Tetragonal Ba2Nb2Se2OF2 from first principles

This crystal was derived from Ba2V2Se2OF2 (I4/mmm) by replacing V by Nb.

How was it computed?
Our DFT code relaxed the cell in r2SCAN, with our DFT code's soft PAW datasets, plane waves to 500 eV, Gaussian smearing of 0.1 eV. A copy was also relaxed with the hybrid HSE06 (our DFT code) and PBEsol (our DFT code).

Computing times, on virtual CPUs of a shared AMD EPYC server
Method | k-points | One run
r2SCAN (our DFT code) | 7×7×7 | 50 s on 1 CPU
r2SCAN (GPAW) | 7×7×7 | not given
PBEsol (our DFT code) | 7×7×7 | 32 s on 1 CPU
r2SCAN (our DFT code, second run) | 7×7×7 | 30 s on 1 CPU
HSE06 (our DFT code) | 7×7×7 | 45 s on 8 CPUs
PBEsol+DMFT (w2dynamics) | 8×8×8 | not given
One run is the wall time to compute the 9-atom cell from scratch, at fixed geometry with those k-points, plus any analysis of its bands, orbitals and charges, which differs between methods. DMFT's k-points and times are for primitive cells, which can have fewer atoms, and one run covers its bands and all the iterations of its loop.

A machine-learned potential finds that this structure, once disturbed, distorts and gains at least 26 meV per atom. HSE06 tends to make a metal's bands too wide and its moments too large, so a GGA is often nearer to measurement. The density of states is a broadened average over interpolated bands, and can be 20% or more from the value at the Fermi level itself.

Where are the atoms?
The crystal is tetragonal (I4/mmm). Its primitive cell in POSCAR format:
Ba2Nb2Se2OF2
1.0
0 -4.2794 0
-4.2794 0 0
2.1397 -2.1397 -9.6483
O F Nb Se Ba
1 2 2 2 2
Direct
0 0 0
0.75 0.75 0.5
0.25 0.25 0.5
0.5 0 0
0 0.5 0
0.4118 0.5882 0.1763
0.5882 0.4118 0.8237
0.1698 0.8302 0.6603
0.8302 0.1698 0.3397

What does the calculation predict?
Property | r2SCAN | HSE06 | PBEsol
Formation energy (eV/atom) | −2.443 | −2.344 | −2.266
Volume per atom (Å³) | 19.63 | 19.47 | 18.93
Bulk modulus (GPa) | n/a | 82 | 84
Density of states at E_F (states/eV per atom) | 0.42 | 0.25 | 0.47
Shear modulus (GPa) | n/a | n/a | 44
Debye temperature from elasticity (K) | n/a | n/a | 321

It has no band gap in r2SCAN, and the states at the Fermi level are mainly Nb d. It has none in HSE06 either. With 10×10×10 k-points in place of 7×7×7, r2SCAN gives a density of states at E_F of 0.46 states/eV per atom. Dynamical mean-field theory (PBEsol+DMFT in w2dynamics; U = 3.1 eV and J = 0.48 eV on Nb d; a static U of 12 eV on F p and 8 eV on O p and 3 eV on Se p) describes the paramagnet at 600 K. Such results depend on U and J, and some true Mott insulators stay metals. The paramagnet is a metal whose quasiparticles are damped, so its mass enhancement is rough. It has a mass enhancement of 1.6 and no large unscreened d moment.

What is known of its stability?
At 0 K, PBEsol finds it unstable, with imaginary vibration at the zone centre (down to 66i cm⁻¹).